Relaxed structures: InGaSe2

In InGaSe2, every Se atom was replaced by S or Te. Each began in the structure of InGaSe2, and the atoms and the lattice relaxed within its symmetry.

InGaSe2 (P-6m2), relaxed in r2SCAN+D3(BJ) (GPAW):
{"group": "P-6m2", "cell": {"a": 3.881, "c": 16.497}, "sites": [["Ga", "2i", "2/3", "1/3", 0.4263], ["In", "2g", 0, 0, 0.084], ["Se", "2h", "1/3", "2/3", 0.3595], ["Se", "2i", "2/3", "1/3", 0.1652]]}

InGaSe2 (P-6m2), relaxed in PBE+D3 (CP2K):
{"group": "P-6m2", "cell": {"a": 3.94, "c": 16.416}, "sites": [["Ga", "2i", "2/3", "1/3", 0.4248], ["In", "2g", 0, 0, 0.085], ["Se", "2h", "1/3", "2/3", 0.3576], ["Se", "2i", "2/3", "1/3", 0.167]]}

InGaS2 (P-6m2), relaxed in PBE+D3 (CP2K):
{"group": "P-6m2", "cell": {"a": 3.753, "c": 15.829}, "sites": [["Ga", "2i", "2/3", "1/3", 0.4221], ["In", "2g", 0, 0, 0.0884], ["S", "2h", "1/3", "2/3", 0.3582], ["S", "2i", "2/3", "1/3", 0.1683]]}

InGaTe2 (P-6m2), relaxed in PBE+D3 (CP2K):
{"group": "P-6m2", "cell": {"a": 4.257, "c": 17.274}, "sites": [["Ga", "2i", "2/3", "1/3", 0.4285], ["In", "2g", 0, 0, 0.0806], ["Te", "2h", "1/3", "2/3", 0.3589], ["Te", "2i", "2/3", "1/3", 0.1641]]}

InGaS2 (P-6m2), held on the lattice of InGaSe2, relaxed in PBE+D3 (CP2K):
{"group": "P-6m2", "cell": {"a": 3.94, "c": 16.414}, "sites": [["Ga", "2i", "2/3", "1/3", 0.424], ["In", "2g", 0, 0, 0.0862], ["S", "2h", "1/3", "2/3", 0.3672], ["S", "2i", "2/3", "1/3", 0.1576]]}
